Relaxed structures: ZrRhAg2

Films of ZrRhAg2 with (100) faces were cut to different thicknesses. Each has the bulk's composition, and bare surfaces. Indices refer to the conventional cell of the ordered crystal (I4/mmm). On the tetragonal axes of the simpler crystal in which Zr and Rh aren't told apart, (100) is of the type {110}. The in-plane lattice was held at the bulk's, and all atoms relaxed.

ZrRhAg2 (I4/mmm), relaxed in PBEsol (VASP):
{"group": "I4/mmm", "cell": {"a": 3.825, "c": 9.035}, "sites": [["Ag", "4d", 0, 0.5, 0.25], ["Rh", "2b", 0, 0, 0.5], ["Zr", "2a", 0, 0, 0]]}

ZrRhAg2 (I4/mmm), relaxed in SG4 (VASP):
{"group": "I4/mmm", "cell": {"a": 3.828, "c": 9.025}, "sites": [["Ag", "4d", 0, 0.5, 0.25], ["Rh", "2b", 0, 0, 0.5], ["Zr", "2a", 0, 0, 0]]}

The (100) surface of ZrRhAg2 (I4/mmm), 3.8 Å film, relaxed in r2SCAN (VASP):
8
Lattice="9.1962 0 0 0 3.8442 0 0 0 14.9123" pbc="T T F"
Ag 2.186 0 6.441
Ag 7.01 0 6.441
Zr 4.598 1.922 6.525
Rh 0 1.922 6.815
Rh 4.598 0 8.098
Zr 0 0 8.387
Ag 2.412 1.922 8.472
Ag 6.784 1.922 8.472

The (100) surface of ZrRhAg2 (I4/mmm), 3.8 Å film, relaxed in PBEsol (VASP):
8
Lattice="9.0351 0 0 0 3.8247 0 0 0 14.9123" pbc="T T F"
Ag 2.141 0 6.454
Ag 6.894 0 6.454
Zr 4.518 1.912 6.524
Rh 0 1.912 6.813
Rh 4.518 0 8.1
Zr 0 0 8.389
Ag 2.377 1.912 8.459
Ag 6.658 1.912 8.459

The (100) surface of ZrRhAg2 (I4/mmm), 3.8 Å film, relaxed in SG4 (VASP):
8
Lattice="9.0246 0 0 0 3.8278 0 0 0 14.9123" pbc="T T F"
Ag 2.137 0 6.449
Ag 6.887 0 6.449
Zr 4.512 1.914 6.523
Rh 0 1.914 6.809
Rh 4.512 0 8.103
Zr 0 0 8.39
Ag 2.375 1.914 8.463
Ag 6.65 1.914 8.463

The (100) surface of ZrRhAg2 (I4/mmm), 5.7 Å film, relaxed in r2SCAN (VASP):
12
Lattice="9.1962 0 0 0 3.8442 0 0 0 16.8247" pbc="T T F"
Ag 2.202 0 6.368
Ag 6.994 0 6.368
Rh 0 1.922 6.619
Zr 4.598 1.922 6.703
Zr 0 0 8.412
Rh 4.598 0 8.412
Ag 2.259 1.922 8.412
Ag 6.938 1.922 8.412
Zr 4.598 1.922 10.122
Rh 0 1.922 10.206
Ag 2.202 0 10.457
Ag 6.994 0 10.457

The (100) surface of ZrRhAg2 (I4/mmm), 5.7 Å film, relaxed in PBEsol (VASP):
12
Lattice="9.0351 0 0 0 3.8247 0 0 0 16.8247" pbc="T T F"
Ag 2.169 0 6.399
Ag 6.866 0 6.399
Rh 0 1.912 6.62
Zr 4.518 1.912 6.696
Zr 0 0 8.412
Rh 4.518 0 8.412
Ag 2.228 1.912 8.412
Ag 6.808 1.912 8.412
Zr 4.518 1.912 10.128
Rh 0 1.912 10.205
Ag 2.169 0 10.426
Ag 6.866 0 10.426

The (100) surface of ZrRhAg2 (I4/mmm), 5.7 Å film, relaxed in SG4 (VASP):
12
Lattice="9.0246 0 0 0 3.8278 0 0 0 16.8247" pbc="T T F"
Ag 2.167 0 6.395
Ag 6.858 0 6.395
Rh 0 1.914 6.614
Zr 4.512 1.914 6.694
Zr 0 0 8.412
Rh 4.512 0 8.412
Ag 2.225 1.914 8.412
Ag 6.8 1.914 8.412
Zr 4.512 1.914 10.13
Rh 0 1.914 10.211
Ag 2.167 0 10.43
Ag 6.858 0 10.43

The (100) surface of ZrRhAg2 (I4/mmm), 7.6 Å film, relaxed in r2SCAN (VASP):
16
Lattice="9.1962 0 0 0 3.8442 0 0 0 18.737" pbc="T T F"
Ag 2.232 0 6.35
Ag 6.964 0 6.35
Rh 0 1.922 6.656
Zr 4.598 1.922 6.654
Zr 0 0 8.326
Rh 4.598 0 8.294
Ag 2.305 1.922 8.386
Ag 6.891 1.922 8.386
Ag 2.293 0 10.351
Ag 6.903 0 10.351
Rh 0 1.922 10.443
Zr 4.598 1.922 10.411
Zr 0 0 12.083
Rh 4.598 0 12.081
Ag 2.366 1.922 12.387
Ag 6.83 1.922 12.387

The (100) surface of ZrRhAg2 (I4/mmm), 7.6 Å film, relaxed in PBEsol (VASP):
16
Lattice="9.0351 0 0 0 3.8247 0 0 0 18.737" pbc="T T F"
Ag 2.189 0 6.389
Ag 6.846 0 6.389
Rh 0 1.912 6.663
Zr 4.518 1.912 6.655
Zr 0 0 8.337
Rh 4.518 0 8.299
Ag 2.266 1.912 8.398
Ag 6.769 1.912 8.398
Ag 2.252 0 10.339
Ag 6.783 0 10.339
Rh 0 1.912 10.438
Zr 4.518 1.912 10.4
Zr 0 0 12.082
Rh 4.518 0 12.074
Ag 2.328 1.912 12.348
Ag 6.707 1.912 12.348

The (100) surface of ZrRhAg2 (I4/mmm), 7.6 Å film, relaxed in SG4 (VASP):
16
Lattice="9.0246 0 0 0 3.8278 0 0 0 18.737" pbc="T T F"
Ag 2.186 0 6.384
Ag 6.839 0 6.384
Rh 0 1.914 6.657
Zr 4.512 1.914 6.654
Zr 0 0 8.338
Rh 4.512 0 8.3
Ag 2.262 1.914 8.397
Ag 6.762 1.914 8.397
Ag 2.25 0 10.34
Ag 6.775 0 10.34
Rh 0 1.914 10.437
Zr 4.512 1.914 10.399
Zr 0 0 12.083
Rh 4.512 0 12.08
Ag 2.326 1.914 12.353
Ag 6.698 1.914 12.353
